Relaxed structures: BaCaTi2O6

In BaCaTi2O6, every Ti atom was replaced by Nb or Ru. Each began in the structure of BaCaTi2O6, and the atoms and the lattice relaxed within its symmetry.

BaCaTi2O6 (Amm2), unstable to distortion according to a learned potential, relaxed in PBE (VASP):
{"group": "Amm2", "cell": {"a": 7.843, "b": 5.633, "c": 5.712}, "sites": [["Ba", "2b", 0.5, 0, 0.0012], ["Ca", "2a", 0, 0, 0.0474], ["O", "2a", 0, 0, 0.4662], ["O", "2b", 0.5, 0, 0.4856], ["O", "8f", 0.2378, 0.2498, 0.7278], ["Ti", "4c", 0.2427, 0, 0.5153]]}

BaCaTi2O6 (Amm2), unstable to distortion according to a learned potential, relaxed in revTPSS (VASP):
{"group": "Amm2", "cell": {"a": 7.854, "b": 5.586, "c": 5.61}, "sites": [["Ba", "2b", 0.5, 0, 0.9967], ["Ca", "2a", 0, 0, 0.0285], ["O", "2a", 0, 0, 0.4744], ["O", "2b", 0.5, 0, 0.4891], ["O", "8f", 0.2381, 0.2489, 0.2354], ["Ti", "4c", 0.2432, 0, 0.506]]}

BaCaNb2O6 (Amm2), relaxed in PBE (VASP):
{"group": "Amm2", "cell": {"a": 8.144, "b": 5.736, "c": 5.795}, "sites": [["Ba", "2b", 0.5, 0, 0.9895], ["Ca", "2a", 0, 0, 0.0512], ["Nb", "4c", 0.2451, 0, 0.491], ["O", "2a", 0, 0, 0.48], ["O", "2b", 0.5, 0, 0.4916], ["O", "8f", 0.2408, 0.2476, 0.2369]]}

BaCaRu2O6 (Amm2), spin-polarized, unstable to distortion according to a learned potential, relaxed in revTPSS (VASP):
{"group": "Amm2", "cell": {"a": 7.911, "b": 5.608, "c": 5.628}, "sites": [["Ba", "2b", 0.5, 0, 0.9948], ["Ca", "2a", 0, 0, 0.0231], ["O", "2a", 0, 0, 0.4705], ["O", "2b", 0.5, 0, 0.4967], ["O", "8f", 0.2349, 0.2491, 0.2416], ["Ru", "4c", 0.2458, 0, 0.4954]]}

BaCaNb2O6 (Amm2), held on the lattice of BaCaTi2O6, relaxed in PBE (VASP):
{"group": "Amm2", "cell": {"a": 7.843, "b": 5.633, "c": 5.712}, "sites": [["Ba", "2b", 0.5, 0, 0.9923], ["Ca", "2a", 0, 0, 0.0181], ["Nb", "4c", 0.2454, 0, 0.493], ["O", "2a", 0, 0, 0.4864], ["O", "2b", 0.5, 0, 0.4934], ["O", "8f", 0.239, 0.2493, 0.2415]]}
